Relaxed structures: Ca2HfS2Se2

In Ca2HfS2Se2, every Hf atom was replaced by Ti, Zr or Sn. Each began in the structure of Ca2HfS2Se2, and the atoms and the lattice relaxed within its symmetry.

Ca2HfS2Se2 (I4/mmm), unstable to distortion according to a learned potential, relaxed in r2SCAN (VASP):
{"group": "I4/mmm", "cell": {"a": 4.855, "c": 15.129}, "sites": [["Ca", "4e", 0, 0, 0.3626], ["Hf", "2a", 0, 0, 0], ["S", "4c", 0, 0.5, 0], ["Se", "4e", 0, 0, 0.1747]]}

Ca2HfS2Se2 (I4/mmm), unstable to distortion according to a learned potential, relaxed in PBEsol (VASP):
{"group": "I4/mmm", "cell": {"a": 4.823, "c": 14.901}, "sites": [["Ca", "4e", 0, 0, 0.3646], ["Hf", "2a", 0, 0, 0], ["S", "4c", 0, 0.5, 0], ["Se", "4e", 0, 0, 0.1762]]}

Ca2TiS2Se2 (I4/mmm), unstable to distortion according to a learned potential, relaxed in PBEsol (VASP):
{"group": "I4/mmm", "cell": {"a": 4.598, "c": 14.933}, "sites": [["Ca", "4e", 0, 0, 0.3643], ["S", "4c", 0, 0.5, 0], ["Se", "4e", 0, 0, 0.1725], ["Ti", "2a", 0, 0, 0]]}

Ca2ZrS2Se2 (I4/mmm), unstable to distortion according to a learned potential, relaxed in PBEsol (VASP):
{"group": "I4/mmm", "cell": {"a": 4.865, "c": 14.874}, "sites": [["Ca", "4e", 0, 0, 0.3659], ["S", "4c", 0, 0.5, 0], ["Se", "4e", 0, 0, 0.1776], ["Zr", "2a", 0, 0, 0]]}

Ca2SnS2Se2 (I4/mmm), unstable to distortion according to a learned potential, relaxed in PBEsol (VASP):
{"group": "I4/mmm", "cell": {"a": 4.922, "c": 14.774}, "sites": [["Ca", "4e", 0, 0, 0.369], ["S", "4c", 0, 0.5, 0], ["Se", "4e", 0, 0, 0.1781], ["Sn", "2a", 0, 0, 0]]}

Ca2TiS2Se2 (I4/mmm), held on the lattice of Ca2HfS2Se2, relaxed in r2SCAN (VASP):
{"group": "I4/mmm", "cell": {"a": 4.856, "c": 15.126}, "sites": [["Ca", "4e", 0, 0, 0.3653], ["S", "4c", 0, 0.5, 0], ["Se", "4e", 0, 0, 0.1706], ["Ti", "2a", 0, 0, 0]]}

Ca2TiS2Se2 (I4/mmm), held on the lattice of Ca2HfS2Se2, relaxed in PBEsol (VASP):
{"group": "I4/mmm", "cell": {"a": 4.825, "c": 14.88}, "sites": [["Ca", "4e", 0, 0, 0.367], ["S", "4c", 0, 0.5, 0], ["Se", "4e", 0, 0, 0.1719], ["Ti", "2a", 0, 0, 0]]}
